Relaxed structures: Cd2GeAs4

In Cd2GeAs4, one Cd atom in 8 was replaced by Mo or Bi. All runs used one cell of 28 atoms, in which the atoms and the lattice relaxed.

Mo substituting for Cd in Cd2GeAs4 (Pnma), 1 in 8, spin-polarized, relaxed in r2SCAN:
28
Lattice="6.9813 0.239 -0.0702 0.2515 7.4745 0.0119 -0.1207 0.0176 12.8006" pbc="T T T"
As 6.535 5.893 0.715
Ge 4.09 5.655 1.042
As 4.463 1.652 1.102
Mo 0.14 0.493 1.407
Cd 0.731 3.449 1.85
As 2.69 0.101 2.104
As 3.39 3.605 2.178
As 6.54 0.427 3.88
As 6.762 3.969 4.207
Cd 3.9 0.339 4.539
Cd 4.165 3.712 4.704
Ge 0.646 5.755 5.333
As 0.816 1.811 5.353
As 2.993 5.778 5.887
As 4.118 1.979 6.798
Ge 6.45 2.141 7.371
As 6.281 6.047 7.371
Cd 2.93 4.003 8.026
Cd 3.184 7.39 8.058
As 0.342 3.915 8.574
As 0.576 7.459 8.72
As 3.922 3.891 10.546
As 4.097 7.407 10.56
Cd 6.497 4.324 11.086
Cd 6.74 7.428 11.203
As 2.756 5.702 11.693
Ge 3.117 1.919 11.766
As 0.697 1.992 12.322

Mo substituting for Cd in Cd2GeAs4 (Pnma), 1 in 8, spin-polarized, relaxed in PBEsol (doubtful):
28
Lattice="6.8171 0.2838 -0.0742 0.2953 7.4326 0.0468 -0.1276 0.0768 12.7492" pbc="T T T"
As 6.428 5.905 0.788
As 4.459 1.584 1.099
Ge 3.986 5.605 1.097
Mo 0.103 0.461 1.382
Cd 0.664 3.319 1.885
As 2.557 0.122 2.091
As 3.311 3.518 2.166
As 6.347 0.6 3.801
As 6.601 4.079 4.216
Cd 3.734 0.481 4.502
Cd 4.032 3.691 4.677
As 0.861 1.865 5.314
Ge 0.636 5.837 5.316
As 2.997 5.812 5.849
As 3.993 2.036 6.805
Ge 6.339 2.244 7.347
As 6.112 6.169 7.368
Cd 2.902 4.106 8.012
Cd 3.243 7.332 8.062
As 0.341 3.989 8.569
As 0.657 7.459 8.728
As 3.864 3.947 10.516
As 4.089 7.386 10.56
Cd 6.407 4.442 11.089
Cd 6.722 7.428 11.2
Ge 3.085 1.956 11.721
As 2.659 5.734 11.674
As 0.663 1.996 12.27

Bi substituting for Cd in Cd2GeAs4 (Pnma), 1 in 8, relaxed in r2SCAN:
28
Lattice="7.276 0.0185 -0.0283 0.0184 7.4796 -0.1052 -0.0478 -0.1772 13.0202" pbc="T T T"
As 6.584 5.638 0.383
As 4.447 1.977 0.945
Ge 4.181 5.637 0.899
Cd 0.678 3.616 1.641
Bi 0.611 0.407 1.786
As 3.39 0.164 2.25
As 3.305 3.731 2.203
As 6.946 3.459 4.174
As 6.882 7.274 4.261
Cd 4.322 3.485 4.755
Cd 4.206 0.042 4.864
As 0.748 1.636 5.484
Ge 0.557 5.354 5.477
As 2.936 5.463 5.958
As 4.287 1.76 6.973
Ge 6.66 1.726 7.527
As 6.453 5.445 7.469
Cd 2.963 7.222 8.107
Cd 2.958 3.796 8.153
As 0.328 3.662 8.721
As 0.318 7.249 8.675
As 3.993 7.264 10.621
As 3.955 3.724 10.654
Cd 6.581 3.87 11.145
Cd 6.646 7.229 11.185
As 2.778 5.514 11.836
Ge 3.067 1.764 11.858
As 0.694 1.863 12.307

Bi substituting for Cd in Cd2GeAs4 (Pnma), 1 in 8, relaxed in PBEsol:
28
Lattice="7.1159 -0.0021 -0.0362 -0.0032 7.4503 -0.1543 -0.0606 -0.2629 12.9497" pbc="T T T"
As 6.472 5.686 0.354
Ge 4.049 5.615 0.89
As 4.36 1.891 0.965
Cd 0.702 3.724 1.583
Bi 0.373 0.554 1.795
As 3.159 0.155 2.242
As 3.264 3.679 2.218
As 6.781 3.268 4.062
As 6.641 7.132 4.173
Cd 4.212 3.317 4.749
Cd 4.014 0.071 4.806
As 0.786 1.505 5.415
Ge 0.506 5.217 5.372
As 2.896 5.377 5.831
As 4.153 1.678 6.981
As 6.226 5.31 7.359
Ge 6.545 1.628 7.463
Cd 2.912 7.044 8.015
Cd 2.969 3.808 8.09
As 0.362 3.621 8.624
As 0.299 7.117 8.559
As 3.875 7.107 10.52
As 3.905 3.643 10.592
Cd 6.511 3.887 11.017
Cd 6.501 7.118 11.04
Ge 3.001 1.668 11.781
As 2.633 5.38 11.754
As 0.616 1.842 12.223
